Relaxed structures: BaTa4C6

A uniaxial stress strained BaTa4C6 along [110]. Positive strain is tensile. Indices refer to the conventional cell of the ordered crystal (P4/mmm). The atoms and the rest of the lattice relaxed, so that the only stress is the imposed one.

BaTa4C6 (P4/mmm), relaxed in SG4 (VASP):
{"group": "P4/mmm", "cell": {"a": 4.251, "c": 8.982}, "sites": [["Ba", "1a", 0, 0, 0], ["C", "1b", 0, 0, 0.5], ["C", "1c", 0.5, 0.5, 0], ["C", "4i", 0, 0.5, 0.2628], ["Ta", "2e", 0, 0.5, 0.5], ["Ta", "2h", 0.5, 0.5, 0.2249]]}

BaTa4C6 (P4/mmm), -1% uniaxial strain along [110], relaxed in r2SCAN (VASP):
{"group": "Cmmm", "cell": {"a": 5.987, "b": 6.094, "c": 9.125}, "sites": [["Ba", "2a", 0, 0, 0], ["C", "2b", 0, 0.5, 0], ["C", "2d", 0, 0, 0.5], ["C", "8m", 0.25, 0.25, 0.2652], ["Ta", "4f", 0.25, 0.25, 0.5], ["Ta", "4l", 0, 0.5, 0.2217]]}

BaTa4C6 (P4/mmm), -1% uniaxial strain along [110], relaxed in PBEsol (VASP):
{"group": "Cmmm", "cell": {"a": 5.956, "b": 6.06, "c": 9.012}, "sites": [["Ba", "2a", 0, 0, 0], ["C", "2b", 0, 0.5, 0], ["C", "2d", 0, 0, 0.5], ["C", "8m", 0.25, 0.25, 0.2633], ["Ta", "4f", 0.25, 0.25, 0.5], ["Ta", "4l", 0, 0.5, 0.2244]]}

BaTa4C6 (P4/mmm), -1% uniaxial strain along [110], relaxed in SG4 (VASP):
{"group": "Cmmm", "cell": {"a": 5.952, "b": 6.057, "c": 8.992}, "sites": [["Ba", "2a", 0, 0, 0], ["C", "2b", 0, 0.5, 0], ["C", "2d", 0, 0, 0.5], ["C", "8m", 0.25, 0.25, 0.2629], ["Ta", "4f", 0.25, 0.25, 0.5], ["Ta", "4l", 0, 0.5, 0.2248]]}

BaTa4C6 (P4/mmm), +1% uniaxial strain along [110], relaxed in r2SCAN (VASP):
{"group": "Cmmm", "cell": {"a": 5.998, "b": 6.108, "c": 9.109}, "sites": [["Ba", "2a", 0, 0, 0], ["C", "2b", 0, 0.5, 0], ["C", "2d", 0, 0, 0.5], ["C", "8m", 0.25, 0.25, 0.265], ["Ta", "4f", 0.25, 0.25, 0.5], ["Ta", "4l", 0, 0.5, 0.222]]}

BaTa4C6 (P4/mmm), +1% uniaxial strain along [110], relaxed in PBEsol (VASP):
{"group": "Cmmm", "cell": {"a": 5.971, "b": 6.076, "c": 8.993}, "sites": [["Ba", "2a", 0, 0, 0], ["C", "2b", 0, 0.5, 0], ["C", "2d", 0, 0, 0.5], ["C", "8m", 0.25, 0.25, 0.263], ["Ta", "4f", 0.25, 0.25, 0.5], ["Ta", "4l", 0, 0.5, 0.2246]]}

BaTa4C6 (P4/mmm), +1% uniaxial strain along [110], relaxed in SG4 (VASP):
{"group": "Cmmm", "cell": {"a": 5.966, "b": 6.072, "c": 8.974}, "sites": [["Ba", "2a", 0, 0, 0], ["C", "2b", 0, 0.5, 0], ["C", "2d", 0, 0, 0.5], ["C", "8m", 0.25, 0.25, 0.2626], ["Ta", "4f", 0.25, 0.25, 0.5], ["Ta", "4l", 0, 0.5, 0.225]]}

BaTa4C6 (P4/mmm), +2% uniaxial strain along [110], relaxed in r2SCAN (VASP):
{"group": "Cmmm", "cell": {"a": 5.941, "b": 6.169, "c": 9.117}, "sites": [["Ba", "2a", 0, 0, 0], ["C", "2b", 0, 0.5, 0], ["C", "2d", 0, 0, 0.5], ["C", "8m", 0.25, 0.25, 0.2648], ["Ta", "4f", 0.25, 0.25, 0.5], ["Ta", "4l", 0, 0.5, 0.2218]]}

BaTa4C6 (P4/mmm), +2% uniaxial strain along [110], relaxed in PBEsol (VASP):
{"group": "Cmmm", "cell": {"a": 5.922, "b": 6.136, "c": 8.991}, "sites": [["Ba", "2a", 0, 0, 0], ["C", "2b", 0, 0.5, 0], ["C", "2d", 0, 0, 0.5], ["C", "8m", 0.25, 0.25, 0.2628], ["Ta", "4f", 0.25, 0.25, 0.5], ["Ta", "4l", 0, 0.5, 0.2247]]}

BaTa4C6 (P4/mmm), +2% uniaxial strain along [110], relaxed in SG4 (VASP):
{"group": "Cmmm", "cell": {"a": 5.916, "b": 6.132, "c": 8.973}, "sites": [["Ba", "2a", 0, 0, 0], ["C", "2b", 0, 0.5, 0], ["C", "2d", 0, 0, 0.5], ["C", "8m", 0.25, 0.25, 0.2623], ["Ta", "4f", 0.25, 0.25, 0.5], ["Ta", "4l", 0, 0.5, 0.2251]]}

BaTa4C6 (P4/mmm), +2% uniaxial strain along [110], other dimensions held, relaxed in r2SCAN (VASP):
{"group": "Cmmm", "cell": {"a": 6.048, "b": 6.169, "c": 9.112}, "sites": [["Ba", "2a", 0, 0, 0], ["C", "2b", 0, 0.5, 0], ["C", "2d", 0, 0, 0.5], ["C", "8m", 0.25, 0.25, 0.2651], ["Ta", "4f", 0.25, 0.25, 0.5], ["Ta", "4l", 0, 0.5, 0.2222]]}

BaTa4C6 (P4/mmm), +2% uniaxial strain along [110], other dimensions held, relaxed in PBEsol (VASP):
{"group": "Cmmm", "cell": {"a": 6.016, "b": 6.136, "c": 9.001}, "sites": [["Ba", "2a", 0, 0, 0], ["C", "2b", 0, 0.5, 0], ["C", "2d", 0, 0, 0.5], ["C", "8m", 0.25, 0.25, 0.2632], ["Ta", "4f", 0.25, 0.25, 0.5], ["Ta", "4l", 0, 0.5, 0.2248]]}

BaTa4C6 (P4/mmm), +2% uniaxial strain along [110], other dimensions held, relaxed in SG4 (VASP):
{"group": "Cmmm", "cell": {"a": 6.012, "b": 6.132, "c": 8.982}, "sites": [["Ba", "2a", 0, 0, 0], ["C", "2b", 0, 0.5, 0], ["C", "2d", 0, 0, 0.5], ["C", "8m", 0.25, 0.25, 0.2627], ["Ta", "4f", 0.25, 0.25, 0.5], ["Ta", "4l", 0, 0.5, 0.2253]]}
